Relaxed structures: Zr2TiNb6

Hydrostatic pressure was applied to Zr2TiNb6. The atoms and the lattice relaxed at each pressure.

Zr2TiNb6 (Fmmm), relaxed in PBEsol (our DFT code):
{"group": "Fmmm", "cell": {"a": 4.683, "b": 10.015, "c": 14.106}, "sites": [["Nb", "8h", 0, 0.1779, 0], ["Nb", "16m", 0, 0.1774, 0.3359], ["Ti", "4b", 0, 0, 0.5], ["Zr", "8i", 0, 0, 0.1629]]}

Zr2TiNb6 (Fmmm), relaxed in vdW-DF3-opt2 (Quantum ESPRESSO):
{"group": "Fmmm", "cell": {"a": 4.704, "b": 10.054, "c": 14.169}, "sites": [["Nb", "8h", 0, 0.1777, 0], ["Nb", "16m", 0, 0.1773, 0.3359], ["Ti", "4b", 0, 0, 0.5], ["Zr", "8i", 0, 0, 0.163]]}

Zr2TiNb6 (Fmmm), relaxed in r2SCAN+D3(BJ) (our DFT code):
{"group": "Fmmm", "cell": {"a": 4.705, "b": 10.055, "c": 14.193}, "sites": [["Nb", "8h", 0, 0.1788, 0], ["Nb", "16m", 0, 0.1783, 0.3359], ["Ti", "4b", 0, 0, 0.5], ["Zr", "8i", 0, 0, 0.1626]]}

Zr2TiNb6 (Fmmm), relaxed in HSE06 (our DFT code):
{"group": "Fmmm", "cell": {"a": 4.73, "b": 10.09, "c": 14.316}, "sites": [["Nb", "8h", 0, 0.1806, 0], ["Nb", "16m", 0, 0.1816, 0.3367], ["Ti", "4b", 0, 0, 0.5], ["Zr", "8i", 0, 0, 0.1622]]}

Zr2TiNb6 (Fmmm), relaxed in HSEsol (our DFT code):
{"group": "Fmmm", "cell": {"a": 4.683, "b": 10.013, "c": 14.193}, "sites": [["Nb", "8h", 0, 0.1803, 0], ["Nb", "16m", 0, 0.1806, 0.3366], ["Ti", "4b", 0, 0, 0.5], ["Zr", "8i", 0, 0, 0.1619]]}

Zr2TiNb6 (Fmmm), at 3 GPa, relaxed in r2SCAN (our DFT code):
{"group": "Fmmm", "cell": {"a": 4.705, "b": 10.049, "c": 14.186}, "sites": [["Nb", "8h", 0, 0.1786, 0], ["Nb", "16m", 0, 0.1782, 0.3359], ["Ti", "4b", 0, 0, 0.5], ["Zr", "8i", 0, 0, 0.1626]]}

Zr2TiNb6 (Fmmm), at 3 GPa, relaxed in PBEsol (our DFT code):
{"group": "Fmmm", "cell": {"a": 4.653, "b": 9.936, "c": 14.016}, "sites": [["Nb", "8h", 0, 0.1774, 0.5], ["Nb", "16m", 0, 0.1765, 0.1642], ["Ti", "4a", 0, 0, 0], ["Zr", "8i", 0, 0, 0.3371]]}

Zr2TiNb6 (Fmmm), at 3 GPa, relaxed in r2SCAN+D3(BJ) (our DFT code):
{"group": "Fmmm", "cell": {"a": 4.674, "b": 9.974, "c": 14.101}, "sites": [["Nb", "8h", 0, 0.1784, 0], ["Nb", "16m", 0, 0.1774, 0.3358], ["Ti", "4b", 0, 0, 0.5], ["Zr", "8i", 0, 0, 0.1624]]}

Zr2TiNb6 (Fmmm), at 3 GPa, relaxed in HSE06 (our DFT code):
{"group": "Fmmm", "cell": {"a": 4.69, "b": 10.013, "c": 14.232}, "sites": [["Nb", "8h", 0, 0.18, 0], ["Nb", "16m", 0, 0.1804, 0.3366], ["Ti", "4b", 0, 0, 0.5], ["Zr", "8i", 0, 0, 0.1619]]}

Zr2TiNb6 (Fmmm), at 3 GPa, relaxed in HSEsol (our DFT code):
{"group": "Fmmm", "cell": {"a": 4.649, "b": 9.94, "c": 14.102}, "sites": [["Nb", "8h", 0, 0.1798, 0], ["Nb", "16m", 0, 0.1795, 0.3365], ["Ti", "4b", 0, 0, 0.5], ["Zr", "8i", 0, 0, 0.1616]]}

Zr2TiNb6 (Fmmm), at 6 GPa, relaxed in r2SCAN (our DFT code):
{"group": "Fmmm", "cell": {"a": 4.672, "b": 9.974, "c": 14.097}, "sites": [["Nb", "8h", 0, 0.1782, 0], ["Nb", "16m", 0, 0.1772, 0.3358], ["Ti", "4b", 0, 0, 0.5], ["Zr", "8i", 0, 0, 0.1625]]}

Zr2TiNb6 (Fmmm), at 6 GPa, relaxed in PBEsol (our DFT code):
{"group": "Fmmm", "cell": {"a": 4.624, "b": 9.863, "c": 13.938}, "sites": [["Nb", "8h", 0, 0.177, 0], ["Nb", "16m", 0, 0.1757, 0.3357], ["Ti", "4b", 0, 0, 0.5], ["Zr", "8i", 0, 0, 0.163]]}

Zr2TiNb6 (Fmmm), at 6 GPa, relaxed in r2SCAN+D3(BJ) (our DFT code):
{"group": "Fmmm", "cell": {"a": 4.644, "b": 9.9, "c": 14.016}, "sites": [["Nb", "8h", 0, 0.178, 0], ["Nb", "16m", 0, 0.1765, 0.3357], ["Ti", "4b", 0, 0, 0.5], ["Zr", "8i", 0, 0, 0.1624]]}

Zr2TiNb6 (Fmmm), at 6 GPa, relaxed in HSE06 (our DFT code):
{"group": "Fmmm", "cell": {"a": 4.656, "b": 9.944, "c": 14.142}, "sites": [["Nb", "8h", 0, 0.1796, 0], ["Nb", "16m", 0, 0.1793, 0.3366], ["Ti", "4b", 0, 0, 0.5], ["Zr", "8i", 0, 0, 0.1618]]}

Zr2TiNb6 (Fmmm), at 6 GPa, relaxed in HSEsol (our DFT code):
{"group": "Fmmm", "cell": {"a": 4.616, "b": 9.869, "c": 14.033}, "sites": [["Nb", "8h", 0, 0.1794, 0], ["Nb", "16m", 0, 0.1785, 0.3365], ["Ti", "4b", 0, 0, 0.5], ["Zr", "8i", 0, 0, 0.1614]]}

Zr2TiNb6 (Fmmm), at 9 GPa, relaxed in r2SCAN (our DFT code):
{"group": "Fmmm", "cell": {"a": 4.644, "b": 9.903, "c": 14.016}, "sites": [["Nb", "8h", 0, 0.1779, 0], ["Nb", "16m", 0, 0.1764, 0.3357], ["Ti", "4b", 0, 0, 0.5], ["Zr", "8i", 0, 0, 0.1625]]}

Zr2TiNb6 (Fmmm), at 9 GPa, relaxed in PBEsol (our DFT code):
{"group": "Fmmm", "cell": {"a": 4.598, "b": 9.798, "c": 13.861}, "sites": [["Nb", "8h", 0, 0.1767, 0], ["Nb", "16m", 0, 0.175, 0.3356], ["Ti", "4b", 0, 0, 0.5], ["Zr", "8i", 0, 0, 0.163]]}

Zr2TiNb6 (Fmmm), at 9 GPa, relaxed in vdW-DF3-opt2 (Quantum ESPRESSO):
{"group": "Fmmm", "cell": {"a": 4.616, "b": 9.833, "c": 13.92}, "sites": [["Nb", "8h", 0, 0.1764, 0], ["Nb", "16m", 0, 0.175, 0.3357], ["Ti", "4b", 0, 0, 0.5], ["Zr", "8i", 0, 0, 0.1632]]}

Zr2TiNb6 (Fmmm), at 9 GPa, relaxed in r2SCAN+D3(BJ) (our DFT code):
{"group": "Fmmm", "cell": {"a": 4.617, "b": 9.832, "c": 13.938}, "sites": [["Nb", "8h", 0, 0.1777, 0.5], ["Nb", "16m", 0, 0.1758, 0.1644], ["Ti", "4a", 0, 0, 0], ["Zr", "8i", 0, 0, 0.3376]]}

Zr2TiNb6 (Fmmm), at 9 GPa, relaxed in HSE06 (our DFT code):
{"group": "Fmmm", "cell": {"a": 4.627, "b": 9.876, "c": 14.06}, "sites": [["Nb", "8h", 0, 0.1793, 0], ["Nb", "16m", 0, 0.1783, 0.3365], ["Ti", "4b", 0, 0, 0.5], ["Zr", "8i", 0, 0, 0.1615]]}

Zr2TiNb6 (Fmmm), at 9 GPa, relaxed in HSEsol (our DFT code):
{"group": "Fmmm", "cell": {"a": 4.589, "b": 9.804, "c": 13.955}, "sites": [["Nb", "8h", 0, 0.1791, 0], ["Nb", "16m", 0, 0.1776, 0.3363], ["Ti", "4b", 0, 0, 0.5], ["Zr", "8i", 0, 0, 0.1614]]}
